NiSiN2 (P3m1)

NiSiN2 was derived from MnSiN2 (P3m1; itself made from GaN by substitution) by replacing Mn by Ni.

Method
We optimised the atoms and lattice with plane-wave PBEsol in VASP, keeping the symmetry. For comparison we relaxed it with the machine-learned potential MACE-MPA-0.

Computing times, on virtual CPUs of a shared server
Method | k-points | One run
PBEsol (VASP) | 10×8×10 | 4.7 min on 1 CPU
MACE-MPA-0 | n/a | under 1 s on 1 CPU
One run is the wall time to compute the 8-atom cell from scratch, at fixed geometry with those k-points, plus any analysis of its bands, orbitals and charges, which differs between methods.

The density of states is a broadened average over interpolated bands, and can be 20% or more from the value at the Fermi level itself. The properties listed below are for a state with no moment on Ni.

Structure
data_NiSiN2
_symmetry_space_group_name_H-M 'P3m1'
_symmetry_Int_Tables_number 156
_cell_length_a 2.898
_cell_length_b 2.898
_cell_length_c 5.35
_cell_angle_alpha 90
_cell_angle_beta 90
_cell_angle_gamma 120
loop_
_atom_site_label
_atom_site_fract_x
_atom_site_fract_y
_atom_site_fract_z
N1 0.6667 0.3333 0.9008
N2 0 0 0.3402
Si1 0 0 0.0161
Ni1 0.6667 0.3333 0.4929

Properties
Property | Method and value
Formation energy (eV/atom) | PBEsol gives −0.446, MACE-MPA-0 gives −0.318
Volume per atom (Å³) | PBEsol gives 9.73, MACE-MPA-0 gives 10.04
Bulk modulus (GPa) | MACE-MPA-0 gives 147
Density of states within 0.4 eV of E_F (states/eV per atom) | PBEsol gives 0.52

It has no band gap in PBEsol, and the states at the Fermi level are mainly Ni d.

Stability
At 0 K, MACE-MPA-0 finds no imaginary vibration in a supercell of 32 atoms.